Computed properties of Mg2Ni8ZnAu (P-4m2)

Mg2Ni8ZnAu was built from ScNi4Cu (F-43m) by replacing Cu by Zn, then making a 1 + 1 superlattice of Zn and Au (001) planes, then replacing Sc by Mg.

How was it computed?
Structure relaxed by r2SCAN in the program VASP. Relaxed separately: the machine-learned potential PET-OMat-S.

Computing times, on virtual CPUs of a shared AMD EPYC server
Method | k-points | One run
r2SCAN (VASP) | 7×7×5 | 5.2 min on 2 CPUs
PET-OMat-S | n/a | under 1 s on 1 CPU
One run is the wall time to compute the 12-atom cell from scratch, at fixed geometry with those k-points, plus any analysis of its bands, orbitals and charges, which differs between methods.

The properties listed below are for a state with no moment on Ni. The density of states is a broadened average over interpolated bands, and can be 20% or more from the value at the Fermi level itself.

Where are the atoms?
{"space_group": "P-4m2 (No. 115)", "abc_angstrom": [4.722, 4.722, 6.675], "angles": [90, 90, 90], "sites": [["Mg", "2g", 0, 0.5, 0.2465], ["Ni", "4k", 0.5, 0.2528, 0.1296], ["Ni", "4j", 0.2533, 0, 0.3787], ["Au", "1a", 0, 0, 0], ["Zn", "1c", 0.5, 0.5, 0.5]]}

What does the calculation predict?
Formation energy (eV/atom): r2SCAN gives −0.099, PET-OMat-S gives −0.131
Volume per atom (Å³): r2SCAN gives 12.40, PET-OMat-S gives 12.81
Bulk modulus (GPa): PET-OMat-S gives 144
Density of states within 0.4 eV of E_F (states/eV per atom): r2SCAN gives 0.91

It has no band gap in r2SCAN, and the states at the Fermi level are mainly Ni d.

What is known of its stability?
At 0 K, PET-OMat-S finds no imaginary vibration in a supercell of 48 atoms.